Relaxed structures: Mo3Rh4Co

In Mo3Rh4Co, every Co atom was replaced by Ni or Ir. Each began in the structure of Mo3Rh4Co, and the atoms and the lattice relaxed within its symmetry.

Mo3Rh4Co (Cmm2), relaxed in OFR2 (VASP):
{"group": "Cmm2", "cell": {"a": 5.369, "b": 7.551, "c": 5.47}, "sites": [["Co", "2a", 0, 0, 0.245], ["Mo", "2b", 0, 0.5, 0.2782], ["Mo", "4c", 0.25, 0.25, 0.9962], ["Rh", "2a", 0, 0, 0.7507], ["Rh", "2b", 0, 0.5, 0.7665], ["Rh", "4c", 0.25, 0.25, 0.4837]]}

Mo3Rh4Ni (Cmm2), relaxed in PBEsol (our DFT code):
{"group": "Cmm2", "cell": {"a": 5.395, "b": 7.543, "c": 5.45}, "sites": [["Mo", "2b", 0, 0.5, 0.2781], ["Mo", "4c", 0.25, 0.25, 0.9943], ["Ni", "2a", 0, 0, 0.2404], ["Rh", "2a", 0, 0, 0.7584], ["Rh", "2b", 0, 0.5, 0.7662], ["Rh", "4c", 0.25, 0.25, 0.4842]]}

Mo3Rh4Ni (Cmm2), relaxed in OFR2 (VASP):
{"group": "Cmm2", "cell": {"a": 5.404, "b": 7.544, "c": 5.468}, "sites": [["Mo", "2b", 0, 0.5, 0.2791], ["Mo", "4c", 0.25, 0.25, 0.9943], ["Ni", "2a", 0, 0, 0.2402], ["Rh", "2a", 0, 0, 0.7583], ["Rh", "2b", 0, 0.5, 0.7664], ["Rh", "4c", 0.25, 0.25, 0.4837]]}

Mo3Rh4Ni (Cmm2), relaxed in r2SCAN+rVV10 (our DFT code):
{"group": "Cmm2", "cell": {"a": 5.411, "b": 7.537, "c": 5.481}, "sites": [["Mo", "2b", 0, 0.5, 0.2799], ["Mo", "4c", 0.25, 0.25, 0.9946], ["Ni", "2a", 0, 0, 0.2398], ["Rh", "2a", 0, 0, 0.7583], ["Rh", "2b", 0, 0.5, 0.7666], ["Rh", "4c", 0.25, 0.25, 0.4831]]}

Mo3Rh4Ir (Cmm2), relaxed in PBEsol (our DFT code):
{"group": "Cmm2", "cell": {"a": 5.388, "b": 7.712, "c": 5.477}, "sites": [["Ir", "2a", 0, 0, 0.247], ["Mo", "2b", 0, 0.5, 0.2771], ["Mo", "4c", 0.25, 0.25, 0.9888], ["Rh", "2a", 0, 0, 0.7455], ["Rh", "2b", 0, 0.5, 0.7673], ["Rh", "4c", 0.25, 0.25, 0.4928]]}

Mo3Rh4Ir (Cmm2), relaxed in OFR2 (VASP):
{"group": "Cmm2", "cell": {"a": 5.395, "b": 7.723, "c": 5.492}, "sites": [["Ir", "2a", 0, 0, 0.2465], ["Mo", "2b", 0, 0.5, 0.2785], ["Mo", "4c", 0.25, 0.25, 0.9885], ["Rh", "2a", 0, 0, 0.7449], ["Rh", "2b", 0, 0.5, 0.7676], ["Rh", "4c", 0.25, 0.25, 0.4927]]}

Mo3Rh4Ir (Cmm2), relaxed in r2SCAN+rVV10 (our DFT code):
{"group": "Cmm2", "cell": {"a": 5.397, "b": 7.727, "c": 5.501}, "sites": [["Ir", "2a", 0, 0, 0.2464], ["Mo", "2b", 0, 0.5, 0.2793], ["Mo", "4c", 0.25, 0.25, 0.9886], ["Rh", "2a", 0, 0, 0.7447], ["Rh", "2b", 0, 0.5, 0.7676], ["Rh", "4c", 0.25, 0.25, 0.4923]]}
